Relaxed structures: Si5Ge2Sn3

The amount of Sb in Si5Ge2Sn3 was varied, by putting it in place of one Si atom (site 5 of 5) in cells of 20 and 10 atoms. In each cell the atoms and the lattice relaxed.

Sb substituting for Si (site 5 of 5) in Si5Ge2Sn3 (Cm), 10% Sb, relaxed in PBEsol (VASP):
20
Lattice="-1.5897 -4.1901 5.5555 -1.5889 4.1854 5.5521 -9.2077 2.0951 -5.5742" pbc="T T T"
Ge -5.67 2.098 -1.667
Sn -8.214 2.094 -0.977
Si -4.355 2.095 0.372
Sn -8.805 0.021 0.732
Sn -8.76 4.166 0.744
Si -4.825 0.2 1.728
Si -7.005 0.005 2.607
Sn -1.007 0.007 2.631
Si -6.99 4.179 2.624
Si -3.414 0.002 3.609
Ge -7.405 2.09 3.8
Sn -9.898 2.089 4.614
Ge -3.723 -2.092 4.904
Ge -3.511 2.088 4.868
Sb -5.934 2.086 6.018
Si -2.159 -2.089 6.748
Si -2.089 2.083 6.8
Si -6.413 -0.206 7.291
Sn -2.635 -0.009 8.187
Si -5.021 -0.01 9.178

Sb substituting for Si (site 5 of 5) in Si5Ge2Sn3 (Cm), 20% Sb, relaxed in PBEsol (VASP):
10
Lattice="0 4.2912 0 -1.6249 0 5.6041 9.2196 -2.1456 5.5686" pbc="T T T"
Si 3.742 2.146 2.666
Ge 3.372 0 3.789
Sn 0.882 0 4.661
Ge 7.319 0 4.845
Sb 4.861 0 6.024
Sn 0.398 2.146 6.328
Si 8.703 0 6.818
Si 4.318 2.146 7.458
Sn 8.183 2.146 8.18
Si 5.822 2.146 9.262
